Relaxed structures: Ca2PtRhSi2

In Ca2PtRhSi2, a fraction x of the Pt atoms was replaced by Ir. Every composition used one cell of 12 atoms with 2 of these sites, and the atoms and the lattice relaxed.

Ca4IrRh2PtSi4 (Pm), relaxed in PBEsol (VASP):
{"group": "Pm", "cell": {"a": 7.075, "b": 4.045, "c": 8.094, "beta": 90.01}, "sites": [["Ca", "1a", 0.6658, 0, 0.2506], ["Ca", "1a", 0.6666, 0, 0.7494], ["Ca", "1b", 0.3333, 0.5, 0.5022], ["Ca", "1b", 0.3344, 0.5, 0.9978], ["Ir", "1a", 0.0002, 0, 0.0021], ["Pt", "1b", 0.0009, 0.5, 0.2514], ["Rh", "1a", 0.9998, 0, 0.4977], ["Rh", "1b", 0.9993, 0.5, 0.7492], ["Si", "1a", 0.1818, 0, 0.7502], ["Si", "1a", 0.1975, 0, 0.2493], ["Si", "1b", 0.8102, 0.5, 0.996], ["Si", "1b", 0.8103, 0.5, 0.5041]]}

Ca2IrRhSi2 (P21/m), relaxed in PBEsol (VASP):
{"group": "P2_1/m", "cell": {"a": 6.912, "b": 4.083, "c": 8.167, "beta": 90.01}, "sites": [["Ca", "2e", 0.3323, 0.25, 0.3756], ["Ca", "2e", 0.3335, 0.25, 0.8743], ["Ir", "2e", 0.0004, 0.75, 0.874], ["Rh", "2e", 0.0003, 0.25, 0.6242], ["Si", "2e", 0.1855, 0.75, 0.625], ["Si", "2e", 0.1868, 0.75, 0.125]]}
